Computed properties of Ru2IrRhCo5Pt (Cm)

Ru2IrRhCo5Pt was derived from Ru2Ir2Co5Pt (C2/m; itself made from IrCo by substitution) by replacing 50% of the Ir by Rh in an ordered pattern.

How was it computed?
PBEsol: plane-wave DFT (VASP), gave the structure
MACE-MPA-0: machine-learned potential, relaxed for itself
r2SCAN: meta-GGA DFT (VASP), at the PBEsol geometry

Computing times, on virtual CPUs of a shared Intel Xeon server
Method | k-points | One run
PBEsol (VASP) | 14×14×3 | 7 min on 16 CPUs
r2SCAN (VASP) | 14×14×3 | 24 min on 16 CPUs
TM (VASP) | 14×14×3 | 28 min on 16 CPUs
MACE-MPA-0 | n/a | under 1 s on 1 CPU
One run is the wall time to compute the 10-atom cell from scratch, at fixed geometry with those k-points, plus any analysis of its bands, orbitals and charges, which differs between methods.

The density of states is a broadened average over interpolated bands, and can be 20% or more from the value at the Fermi level itself. The spins were started parallel, and another order may lie lower.

Where are the atoms?
The crystal is monoclinic (Cm). Its primitive cell in fractional coordinates:
a, b, c = 4.408, 4.408, 11.385 Å; α, β, γ = 100.63°, 100.63°, 34.46°
Co 0.9014 0.9014 0.8059
Co 0.5001 0.5001 0.0005
Co 0.0996 0.0996 0.1934
Co 0.6983 0.6983 0.3932
Co 0.3006 0.3006 0.6069
Ru 0.2015 0.2015 0.9017
Ru 0.7994 0.7994 0.0992
Rh 0.3998 0.3998 0.2948
Ir 0.6006 0.6006 0.7052
Pt 0.999 0.999 0.4992

What does the calculation predict?
Property | Method and value
Formation energy (eV/atom) | PBEsol gives 0.102, MACE-MPA-0 gives 0.094
Spin moment per atom (μB) | PBEsol gives 0.72, r2SCAN gives 1.21
Volume per atom (Å³) | PBEsol gives 12.28, MACE-MPA-0 gives 12.98
Bulk modulus (GPa) | MACE-MPA-0 gives 243
Density of states within 0.4 eV of E_F (states/eV per atom) | PBEsol gives 1.39, r2SCAN gives 1.07

It has no band gap in PBEsol, and the states at the Fermi level are mainly Co d.

What is known of its stability?
At 0 K, MACE-MPA-0 finds no imaginary vibration in a supercell of 40 atoms. In PBEsol it is unstable against its elements.